Relaxed structures: MgZn3O4

In MgZn3O4, one O atom in 16 (next to 2 Mg and 4 Zn) was replaced by N or P. All runs used one cell of 32 atoms, in which the atoms and the lattice relaxed.

N substituting for O (next to 2 Mg and 4 Zn) in MgZn3O4 (Pm-3m), 1 in 16, relaxed in r2SCAN (VASP):
{"group": "I4/mmm", "cell": {"a": 8.487, "c": 8.583}, "sites": [["Mg", "4d", 0, 0.5, 0.25], ["Mg", "4e", 0, 0, 0.249], ["N", "2b", 0, 0, 0.5], ["O", "2a", 0, 0, 0], ["O", "4c", 0, 0.5, 0], ["O", "8h", 0.2482, 0.2482, 0], ["O", "16n", 0, 0.2517, 0.2476], ["Zn", "8f", 0.25, 0.25, 0.25], ["Zn", "8i", 0, 0.2512, 0], ["Zn", "8j", 0, 0.2433, 0.5]]}

N substituting for O (next to 2 Mg and 4 Zn) in MgZn3O4 (Pm-3m), 1 in 16, relaxed in PBEsol (Quantum ESPRESSO):
{"group": "I4/mmm", "cell": {"a": 8.479, "c": 8.576}, "sites": [["Mg", "4d", 0, 0.5, 0.25], ["Mg", "4e", 0, 0, 0.2489], ["N", "2b", 0, 0, 0.5], ["O", "2a", 0, 0, 0], ["O", "4c", 0, 0.5, 0], ["O", "8h", 0.2481, 0.2481, 0], ["O", "16n", 0, 0.2516, 0.2475], ["Zn", "8f", 0.25, 0.25, 0.25], ["Zn", "8i", 0, 0.2512, 0], ["Zn", "8j", 0, 0.2428, 0.5]]}

P substituting for O (next to 2 Mg and 4 Zn) in MgZn3O4 (Pm-3m), 1 in 16, spin-polarized, relaxed in r2SCAN (VASP):
{"group": "I4/mmm", "cell": {"a": 8.579, "c": 8.84}, "sites": [["Mg", "4d", 0, 0.5, 0.25], ["Mg", "4e", 0, 0, 0.2271], ["O", "2a", 0, 0, 0], ["O", "4c", 0, 0.5, 0], ["O", "8h", 0.2463, 0.2463, 0], ["O", "16n", 0, 0.2553, 0.2393], ["P", "2b", 0, 0, 0.5], ["Zn", "8f", 0.25, 0.25, 0.25], ["Zn", "8i", 0, 0.2502, 0], ["Zn", "8j", 0, 0.2648, 0.5]]}

P substituting for O (next to 2 Mg and 4 Zn) in MgZn3O4 (Pm-3m), 1 in 16, spin-polarized, relaxed in PBEsol (Quantum ESPRESSO):
{"group": "I4/mmm", "cell": {"a": 8.561, "c": 8.837}, "sites": [["Mg", "4d", 0, 0.5, 0.25], ["Mg", "4e", 0, 0, 0.227], ["O", "2a", 0, 0, 0], ["O", "4c", 0, 0.5, 0], ["O", "8h", 0.2463, 0.2463, 0], ["O", "16n", 0, 0.2548, 0.2389], ["P", "2b", 0, 0, 0.5], ["Zn", "8f", 0.25, 0.25, 0.25], ["Zn", "8i", 0, 0.2499, 0], ["Zn", "8j", 0, 0.2651, 0.5]]}
